Relaxed structures: Hf2PdN

In Hf2PdN, every N atom was replaced by C, O or P. Each began in the structure of Hf2PdN, and the atoms and the lattice relaxed within its symmetry.

Hf2PdN (Cmcm), relaxed in BEEF-vdW (VASP):
{"group": "Cmcm", "cell": {"a": 3.181, "b": 16.924, "c": 4.526}, "sites": [["Hf", "4c", 0, 0.1031, 0.75], ["Hf", "4c", 0, 0.2901, 0.75], ["N", "4c", 0, 0.3025, 0.25], ["Pd", "4c", 0, 0.454, 0.75]]}

Hf2PdC (Cmcm), relaxed in PBEsol (our DFT code):
{"group": "Cmcm", "cell": {"a": 3.178, "b": 16.507, "c": 4.617}, "sites": [["C", "4c", 0, 0.304, 0.25], ["Hf", "4c", 0, 0.098, 0.75], ["Hf", "4c", 0, 0.2915, 0.75], ["Pd", "4c", 0, 0.456, 0.75]]}

Hf2PdC (Cmcm), relaxed in BEEF-vdW (VASP):
{"group": "Cmcm", "cell": {"a": 3.213, "b": 16.774, "c": 4.665}, "sites": [["C", "4c", 0, 0.3039, 0.25], ["Hf", "4c", 0, 0.0997, 0.75], ["Hf", "4c", 0, 0.2908, 0.75], ["Pd", "4c", 0, 0.4555, 0.75]]}

Hf2PdC (Cmcm), relaxed in HSE06 (our DFT code):
{"group": "Cmcm", "cell": {"a": 3.222, "b": 16.468, "c": 4.675}, "sites": [["C", "4c", 0, 0.3044, 0.25], ["Hf", "4c", 0, 0.0968, 0.75], ["Hf", "4c", 0, 0.2914, 0.75], ["Pd", "4c", 0, 0.4569, 0.75]]}

Hf2PdO (Cmcm), relaxed in PBEsol (our DFT code):
{"group": "Cmcm", "cell": {"a": 3.222, "b": 16.481, "c": 4.431}, "sites": [["Hf", "4c", 0, 0.0965, 0.75], ["Hf", "4c", 0, 0.2918, 0.75], ["O", "4c", 0, 0.3043, 0.25], ["Pd", "4c", 0, 0.4536, 0.75]]}

Hf2PdO (Cmcm), relaxed in BEEF-vdW (VASP):
{"group": "Cmcm", "cell": {"a": 3.259, "b": 16.763, "c": 4.488}, "sites": [["Hf", "4c", 0, 0.0974, 0.75], ["Hf", "4c", 0, 0.2925, 0.75], ["O", "4c", 0, 0.3037, 0.25], ["Pd", "4c", 0, 0.4535, 0.75]]}

Hf2PdO (Cmcm), relaxed in HSE06 (our DFT code):
{"group": "Cmcm", "cell": {"a": 3.245, "b": 16.51, "c": 4.475}, "sites": [["Hf", "4c", 0, 0.0961, 0.75], ["Hf", "4c", 0, 0.2919, 0.75], ["O", "4c", 0, 0.3041, 0.25], ["Pd", "4c", 0, 0.4535, 0.75]]}

Hf2PdP (Cmcm), relaxed in PBEsol (our DFT code):
{"group": "Cmcm", "cell": {"a": 3.439, "b": 17.071, "c": 4.937}, "sites": [["Hf", "4c", 0, 0.0763, 0.75], ["Hf", "4c", 0, 0.295, 0.75], ["P", "4c", 0, 0.3128, 0.25], ["Pd", "4c", 0, 0.4555, 0.75]]}

Hf2PdP (Cmcm), relaxed in BEEF-vdW (VASP):
{"group": "Cmcm", "cell": {"a": 3.47, "b": 17.32, "c": 4.995}, "sites": [["Hf", "4c", 0, 0.0771, 0.75], ["Hf", "4c", 0, 0.2943, 0.75], ["P", "4c", 0, 0.3129, 0.25], ["Pd", "4c", 0, 0.4548, 0.75]]}

Hf2PdP (Cmcm), relaxed in HSE06 (our DFT code):
{"group": "Cmcm", "cell": {"a": 3.475, "b": 17.156, "c": 4.984}, "sites": [["Hf", "4c", 0, 0.076, 0.75], ["Hf", "4c", 0, 0.295, 0.75], ["P", "4c", 0, 0.3128, 0.25], ["Pd", "4c", 0, 0.4559, 0.75]]}

Hf2PdO (Cmcm), held on the lattice of Hf2PdN, relaxed in r2SCAN (our DFT code):
{"group": "Cmcm", "cell": {"a": 3.178, "b": 16.7, "c": 4.503}, "sites": [["Hf", "4c", 0, 0.0964, 0.75], ["Hf", "4c", 0, 0.2933, 0.75], ["O", "4c", 0, 0.3042, 0.25], ["Pd", "4c", 0, 0.4539, 0.75]]}

Hf2PdO (Cmcm), held on the lattice of Hf2PdN, relaxed in PBEsol (our DFT code):
{"group": "Cmcm", "cell": {"a": 3.142, "b": 16.65, "c": 4.482}, "sites": [["Hf", "4c", 0, 0.0963, 0.75], ["Hf", "4c", 0, 0.2927, 0.75], ["O", "4c", 0, 0.3045, 0.25], ["Pd", "4c", 0, 0.4537, 0.75]]}

Hf2PdO (Cmcm), held on the lattice of Hf2PdN, relaxed in BEEF-vdW (VASP):
{"group": "Cmcm", "cell": {"a": 3.181, "b": 16.924, "c": 4.527}, "sites": [["Hf", "4c", 0, 0.0971, 0.75], ["Hf", "4c", 0, 0.2935, 0.75], ["O", "4c", 0, 0.3039, 0.25], ["Pd", "4c", 0, 0.4537, 0.75]]}

Hf2PdO (Cmcm), held on the lattice of Hf2PdN, relaxed in HSE06 (our DFT code):
{"group": "Cmcm", "cell": {"a": 3.186, "b": 16.681, "c": 4.506}, "sites": [["Hf", "4c", 0, 0.0961, 0.75], ["Hf", "4c", 0, 0.2924, 0.75], ["O", "4c", 0, 0.3043, 0.25], ["Pd", "4c", 0, 0.4535, 0.75]]}
